Computed properties of GeGaF5 (C2/c)

This crystal was modelled from SnGaF5 (C2/c) by replacing Sn by Ge.

How was it computed?
Structure relaxed by PBEsol in the program VASP. Also run on that structure: the hybrid HSE06 (VASP) and r2SCAN (VASP).

Computing times, on virtual CPUs of a shared Intel Xeon server
Method | k-points | One run
PBEsol (VASP) | 5×5×3 | 6.4 min on 1 CPU
r2SCAN (VASP) | 5×5×3 | 7.1 min on 2 CPUs
HSE06 (VASP) | 3×3×2 | 3.2 min on 16 CPUs
HSE06+BSE (VASP) | 4×4×3 | 18 min on 16 CPUs
One run is the wall time to compute the 14-atom cell from scratch, at fixed geometry with those k-points, plus any analysis of its bands, orbitals and charges, which differs between methods. The time of a method with +BSE in its name includes its semilocal bands and screening, but not the run whose gap it borrows.

Optical values are for the mean permittivity over polarisations, from direct transitions, broadened by 0.1 eV or more, and lack excitons, local fields and phonons. They have a k-mesh of their own (8×8×4), which can leave them a few per cent off. For HSE06 they come from the transitions of PBEsol, all moved by the difference between the direct gaps, which can jump by a few tenths of an eV where that gap changes its k-point or its bands. The onset of absorption is not the band gap. In tests on known crystals, it was typically 23% too low in PBEsol and 8% too low in r2SCAN, but 9% too high with the hybrid HSE06. In tests on transparent crystals, the index at 589 nm was typically 11% too high in PBEsol and 6% too high in r2SCAN, and 3 or 4% off with the hybrid HSE06.

Where are the atoms?
The crystal is monoclinic (C2/c). Its primitive cell in extended XYZ format, in Å:
14
Lattice="3.8698 -3.5253 0.2175 3.8698 3.5253 0.2175 -2.3864 0 6.8672" pbc="T T T"
F 3.273 -2.902 1.934
F 2.08 2.902 5.368
F 2.969 -1.726 4.366
F 2.384 1.726 2.936
F 1.191 -1.726 6.37
F 4.162 1.726 0.933
F 1.746 0.453 0.435
F 3.607 -0.453 6.867
F 4.8 0.453 3.433
F 0.553 -0.453 3.869
Ga 0 0 0
Ga -1.193 0 3.434
Ge 3.273 0.311 1.934
Ge 2.08 -0.311 5.368

What does the calculation predict?
Band gap (eV): PBEsol gives 4.18, HSE06 gives 5.63, r2SCAN gives 4.73
Formation energy (eV/atom): PBEsol gives −2.370
Volume per atom (Å³): PBEsol gives 13.64
Onset of strong absorption (10 per μm), in eV: PBEsol gives 4.37, HSE06 gives 5.85, r2SCAN gives 4.86
Reflectance at 589 nm (%): PBEsol gives 7.3, HSE06 gives 5.7, r2SCAN gives 5.9
Refractive index at 589 nm: PBEsol gives 1.74, HSE06 gives 1.63, r2SCAN gives 1.65

In PBEsol the gap is nearly direct; the valence edge is mainly F p and Ge s; the conduction edge is mainly Ga s and F p. LDA in the program GPAW has no result, as it relaxes the parent to another structure. The machine-learned potential PET-MAD-S 1.6 has no result, as it relaxes the parent to another structure. Excitons were added by the Bethe-Salpeter equation (HSE06+BSE, in VASP), on PBEsol bands moved rigidly to the gap of HSE06. In tests, such excitons' binding energies lay up to 35% above those of published calculations. The ions are held still. In a polar crystal their screening weakens the real binding, at times severalfold if it is well under 1 eV. The equation's k-mesh and limited bands can put its refractive index 5% off, or 10% near the absorption edge. HSE06's gap is often 1 to 3 eV too narrow in a wide-gap crystal, and about 1 eV in a thin film, which puts the excitons too low by as much, and an index up to 15% too high. In HSE06+BSE, the lowest direct exciton's binding energy is 1.25 eV, the lowest bright exciton's energy is 4.40 eV, the onset of strong absorption is 4.23 eV and the mean refractive index at 589 nm is 1.80. The binding energy counts from the smallest direct gap, and that exciton is bright.